Relaxed structures: Fe2B

In Fe2B, one Fe atom in 16 was replaced by Ga, Cd or Au. All runs used one cell of 24 atoms, in which the atoms and the lattice relaxed.

Ga substituting for Fe in Fe2B (I4/mcm), 1 in 16, spin-polarized, relaxed in r2SCAN:
{"group": "Imm2", "cell": {"a": 7.262, "b": 8.456, "c": 7.202}, "sites": [["B", "8e", 0.2393, 0.1412, 0.755], ["B", "8e", 0.2498, 0.1245, 0.2496], ["Fe", "2a", 0, 0, 0.166], ["Fe", "2a", 0, 0, 0.8314], ["Fe", "2b", 0, 0.5, 0.8259], ["Fe", "4c", 0.1645, 0, 0.5016], ["Fe", "4c", 0.168, 0.5, 0.4939], ["Fe", "4d", 0, 0.2495, 0.3332], ["Fe", "4d", 0, 0.2536, 0.6646], ["Fe", "8e", 0.1653, 0.2531, 0.0033], ["Ga", "2b", 0, 0.5, 0.1593]]}

Ga substituting for Fe in Fe2B (I4/mcm), 1 in 16, spin-polarized, relaxed in PBEsol:
{"group": "Imm2", "cell": {"a": 7.116, "b": 8.338, "c": 7.048}, "sites": [["B", "8e", 0.2376, 0.1375, 0.7542], ["B", "8e", 0.2492, 0.1244, 0.251], ["Fe", "2a", 0, 0, 0.1664], ["Fe", "2a", 0, 0, 0.8347], ["Fe", "2b", 0, 0.5, 0.8217], ["Fe", "4c", 0.1624, 0, 0.5026], ["Fe", "4c", 0.1678, 0.5, 0.4946], ["Fe", "4d", 0, 0.2528, 0.3342], ["Fe", "4d", 0, 0.2535, 0.6632], ["Fe", "8e", 0.1656, 0.2511, 0.0035], ["Ga", "2b", 0, 0.5, 0.1533]]}

Cd substituting for Fe in Fe2B (I4/mcm), 1 in 16, spin-polarized, relaxed in r2SCAN:
{"group": "Imm2", "cell": {"a": 7.302, "b": 8.592, "c": 7.254}, "sites": [["B", "8e", 0.2362, 0.1487, 0.755], ["B", "8e", 0.2494, 0.1249, 0.2507], ["Cd", "2b", 0, 0.5, 0.1604], ["Fe", "2a", 0, 0, 0.1644], ["Fe", "2a", 0, 0, 0.8282], ["Fe", "2b", 0, 0.5, 0.8148], ["Fe", "4c", 0.1634, 0, 0.5019], ["Fe", "4c", 0.1721, 0.5, 0.4975], ["Fe", "4d", 0, 0.2425, 0.3367], ["Fe", "4d", 0, 0.2542, 0.6642], ["Fe", "8e", 0.1669, 0.2506, 0.0022]]}

Cd substituting for Fe in Fe2B (I4/mcm), 1 in 16, spin-polarized, relaxed in PBEsol:
{"group": "Imm2", "cell": {"a": 7.158, "b": 8.473, "c": 7.103}, "sites": [["B", "8e", 0.234, 0.1437, 0.7552], ["B", "8e", 0.2493, 0.1255, 0.2511], ["Cd", "2b", 0, 0.5, 0.1557], ["Fe", "2a", 0, 0, 0.1648], ["Fe", "2a", 0, 0, 0.8319], ["Fe", "2b", 0, 0.5, 0.8092], ["Fe", "4c", 0.1616, 0, 0.5018], ["Fe", "4c", 0.1698, 0.5, 0.4968], ["Fe", "4d", 0, 0.2438, 0.3385], ["Fe", "4d", 0, 0.254, 0.6634], ["Fe", "8e", 0.1667, 0.2488, 0.0031]]}

Au substituting for Fe in Fe2B (I4/mcm), 1 in 16, spin-polarized, relaxed in r2SCAN:
{"group": "Imm2", "cell": {"a": 7.27, "b": 8.57, "c": 7.275}, "sites": [["Au", "2a", 0, 0, 0.6673], ["B", "8e", 0.2411, 0.3569, 0.2535], ["B", "8e", 0.2496, 0.3728, 0.7496], ["Fe", "2a", 0, 0, 0.3203], ["Fe", "2b", 0, 0.5, 0.3287], ["Fe", "2b", 0, 0.5, 0.6631], ["Fe", "4c", 0.1649, 0.5, 0.999], ["Fe", "4c", 0.1711, 0, 0.002], ["Fe", "4d", 0, 0.2476, 0.1654], ["Fe", "4d", 0, 0.2596, 0.8385], ["Fe", "8e", 0.1671, 0.2498, 0.4997]]}

Au substituting for Fe in Fe2B (I4/mcm), 1 in 16, spin-polarized, relaxed in PBEsol:
{"group": "Imm2", "cell": {"a": 7.125, "b": 8.456, "c": 7.13}, "sites": [["Au", "2a", 0, 0, 0.6632], ["B", "8e", 0.2381, 0.3606, 0.2537], ["B", "8e", 0.2495, 0.3728, 0.7497], ["Fe", "2a", 0, 0, 0.3158], ["Fe", "2b", 0, 0.5, 0.3326], ["Fe", "2b", 0, 0.5, 0.6645], ["Fe", "4c", 0.163, 0.5, 0.9995], ["Fe", "4c", 0.17, 0, 0.002], ["Fe", "4d", 0, 0.2484, 0.1639], ["Fe", "4d", 0, 0.2585, 0.8396], ["Fe", "8e", 0.1664, 0.2509, 0.5]]}
